Relaxed structures: In4AlP3As2

In In4AlP3As2, one P atom in 9 (next to 4 In) was replaced by Si, S or Se. All runs used one cell of 30 atoms, in which the atoms and the lattice relaxed.

Si substituting for P (next to 4 In) in In4AlP3As2 (Cm), 1 in 9, relaxed in PBEsol:
30
Lattice="-6.2328 3.5985 0.0361 0.0039 7.2038 0.0181 2.1517 -1.2423 -17.022" pbc="T T T"
P -2.005 1.158 -16.353
P 0.083 4.761 -16.365
P -4.078 4.752 -16.347
In -2.024 1.169 -13.79
In -4.084 4.741 -13.787
In 0.089 4.772 -13.805
As 0.066 -0.038 -12.824
As -1.978 3.57 -12.817
As -4.077 7.132 -12.799
In 0.037 -0.021 -10.18
In -2.039 3.576 -10.178
In -4.113 7.182 -10.16
P 0.051 2.374 -9.36
Si -4.098 2.366 -9.336
P -2.026 5.973 -9.342
In -4.154 2.398 -6.797
In 0.021 2.394 -6.821
In -2.059 5.988 -6.803
As -2.054 1.186 -5.827
As -4.13 4.79 -5.789
As 0.024 4.787 -5.807
In -2.074 1.197 -3.207
In -4.153 4.812 -3.176
In -0.007 4.796 -3.194
P 0.01 -0.006 -2.369
P -2.079 3.592 -2.34
P -4.147 7.208 -2.322
Al -0.002 0.001 -0.009
Al -2.079 3.599 0.019
Al -4.152 7.204 0.037

S substituting for P (next to 4 In) in In4AlP3As2 (Cm), 1 in 9, relaxed in PBEsol:
30
Lattice="-6.2814 3.6266 -0.0003 -0.0058 7.243 -0.0002 2.0932 -1.2085 -16.9304" pbc="T T T"
Al 2.091 -1.207 -16.921
Al -0.002 2.414 -16.927
Al -2.098 6.037 -16.927
P -2.094 1.209 -16.31
P -4.192 4.835 -16.307
P -0.008 4.829 -16.306
In -2.084 1.203 -13.759
In -4.195 4.846 -13.755
In -0.019 4.826 -13.755
As 0.007 -0.004 -12.79
As -2.113 3.618 -12.796
As -4.196 7.264 -12.796
In -0.055 0.032 -10.184
In -2.031 3.652 -10.194
In -4.184 7.176 -10.194
S -4.181 2.414 -9.326
P 0.003 2.419 -9.295
P -2.1 6.031 -9.295
In -4.188 2.418 -6.703
In -0.005 2.418 -6.748
In -2.102 6.038 -6.748
As -2.089 1.206 -5.812
As -4.195 4.843 -5.81
As -0.016 4.828 -5.81
In -2.091 1.207 -3.167
In -4.187 4.828 -3.168
In 0.001 4.829 -3.168
P 0.002 -0.001 -2.357
P -2.093 3.623 -2.362
P -4.19 7.244 -2.362

Se substituting for P (next to 4 In) in In4AlP3As2 (Cm), 1 in 9, relaxed in PBEsol:
30
Lattice="-6.2992 3.6368 -0.0003 -0.0064 7.2626 -0.0002 2.0991 -1.2119 -16.9759" pbc="T T T"
Al 2.098 -1.211 -16.971
Al -0.003 2.42 -16.972
Al -2.103 6.056 -16.972
P -2.102 1.214 -16.358
P -4.204 4.846 -16.359
P -0.006 4.844 -16.359
In -2.091 1.208 -13.807
In -0.019 4.841 -13.806
In -4.208 4.859 -13.806
As -2.115 3.632 -12.853
As -4.209 7.278 -12.853
As 0.002 -0.001 -12.846
In -1.976 3.697 -10.254
In -4.196 7.126 -10.254
In -0.114 0.066 -10.243
Se -4.193 2.421 -9.345
P 0.003 2.425 -9.318
P -2.105 6.048 -9.318
In -0.005 2.424 -6.763
In -2.108 6.055 -6.763
In -4.2 2.425 -6.629
As -2.081 1.202 -5.807
As -0.031 4.833 -5.806
As -4.207 4.873 -5.807
In -2.09 1.207 -3.162
In -0.007 4.837 -3.163
In -4.198 4.85 -3.163
P 0.008 -0.004 -2.36
P -2.105 3.63 -2.362
P -4.203 7.27 -2.362
